Computed properties of Be2GeSiAs4 (P1)

Be2GeSiAs4 was derived from Be2GeSiAs4 (I-4) by rearranging the Be and Si atoms into a pattern of space group P1.

We optimised the atoms and lattice with plane-wave HSE06 in VASP. For comparison we relaxed it with r2SCAN (VASP) and the machine-learned potential PET-OMAD-S.

Computing times, on virtual CPUs of a shared Intel Xeon server
Method | k-points | One run
HSE06 (VASP) | 3×3×2 | 11 min on 16 CPUs
r2SCAN (VASP) | 5×5×4 | 4.8 min on 4 CPUs
PET-OMAD-S | n/a | under 1 s on 1 CPU
One run is the wall time to compute the 16-atom cell from scratch, at fixed geometry with those k-points, plus any analysis of its bands, orbitals and charges, which differs between methods. Semilocal runs correct the energies, forces and stresses of HSE06 (VASP) for a coarse k-mesh, and a single run's time leaves them out.

The HSE06 k-mesh is coarse, which can put its gap about 0.05 eV off.

The crystal is triclinic (P1). Its primitive cell in POSCAR format:
Be2GeSiAs4
1.0
-2.6826 2.6838 -5.353
2.6825 -2.683 -5.3525
-5.3641 -5.3658 0.0003
Be Si Ge As
4 2 2 8
Direct
0.009 0.9918 0.996
0.4862 0.9985 0.7546
0.0148 0.5009 0.2461
0.0062 0.4923 0.7544
0.492 0.5074 0.5042
0.494 0.0076 0.2446
0.4804 0.5003 0.9934
0.0189 0.0004 0.5068
0.642 0.1071 0.9892
0.1137 0.6091 0.5018
0.6397 0.6348 0.7465
0.1155 0.1379 0.2336
0.6189 0.121 0.5103
0.0952 0.6344 0.9983
0.1306 0.135 0.7686
0.6428 0.6215 0.2516

At 0 K, PET-OMAD-S finds no imaginary vibration in a supercell of 64 atoms. In HSE06 another ordering, of space group I-4, lies 35 meV/atom lower.

Property | HSE06 | r2SCAN | PET-OMAD-S
Band gap (eV) | 0.70 | 0.31 | n/a
Formation energy (eV/atom) | −0.256 | −0.240 | −0.157
Volume per atom (Å³) | 19.26 | 19.42 | 19.21
Bulk modulus (GPa) | n/a | n/a | 72

In HSE06 the valence edge is mainly As p. PBEsol in the program GPAW disagrees on the band gap, giving 0.00 eV.